Orthorhombic LaLuAl2O6 from first principles

LaLuAl2O6 was built from LaScAl2O6 (Imm2; itself made from LaAlO3 by substitution) by replacing Sc by Lu, then rearranging the Lu and La atoms into a pattern of space group Pmma.

We optimised the atoms and lattice with plane-wave PBE in VASP, keeping the symmetry. We then ran the hybrid HSE06 (VASP) on the result.

Computing times, on virtual CPUs of a shared server
Method | k-points | One run
PBE (VASP) | 4×4×3 | 4.6 min on 2 CPUs
r2SCAN+rVV10 (VASP) | 4×4×3 | 10 min on 2 CPUs
HSE06 (VASP) | 2×2×2 | 7.9 min on 8 CPUs
One run is the wall time to compute the 20-atom cell from scratch, at fixed geometry with those k-points, plus any analysis of its bands, orbitals and charges, which differs between methods.

A machine-learned potential finds that this structure, once disturbed, distorts and gains at least 18 meV per atom. PBE (VASP): With the Lu_3 pseudopotential, Lu's bonds to O and F come out up to about 1% shorter than in all-electron runs with the same functional, and volumes up to 4% smaller.

The crystal is orthorhombic (Pmma). Its primitive cell in fractional coordinates:
a, b, c = 5.331, 5.313, 7.522 Å; α, β, γ = 90°, 90°, 90°
O 0.2587 0.7446 0.7043
O 0.7708 0.2294 0.2043
O 0.2587 0.2294 0.7043
O 0.7708 0.7446 0.2043
O 0.2587 0.7446 0.2957
O 0.7708 0.2294 0.7957
O 0.2587 0.2294 0.2957
O 0.7708 0.7446 0.7957
O 0.0816 0.487 0
O 0.6134 0.987 0.5
O 0.4161 0.987 0
O 0.9479 0.487 0.5
Al 0.0147 0.487 0.75
Al 0.5147 0.987 0.25
Al 0.5147 0.987 0.75
Al 0.0147 0.487 0.25
Lu 0.9961 0.987 0
Lu 0.0334 0.987 0.5
La 0.5104 0.487 0.5
La 0.5191 0.487 0

Method | Band gap (eV) | Formation energy (eV/atom) | Volume per atom (Å³) | Harmonic-mean electron mass (m_e)
PBE | 4.25 | −3.287 | 10.65 | 0.828
HSE06 | 5.77 | n/a | n/a | n/a

In PBE the gap is indirect; the valence edge is mainly O p; the conduction edge is mainly La d and Lu d.

At 0 K, the machine-learned potential SevenNet-0+D3(BJ) finds it unstable, with imaginary vibration at the zone centre (down to 110i cm⁻¹). In PBE another ordering, of space group Imm2, lies 12 meV/atom lower.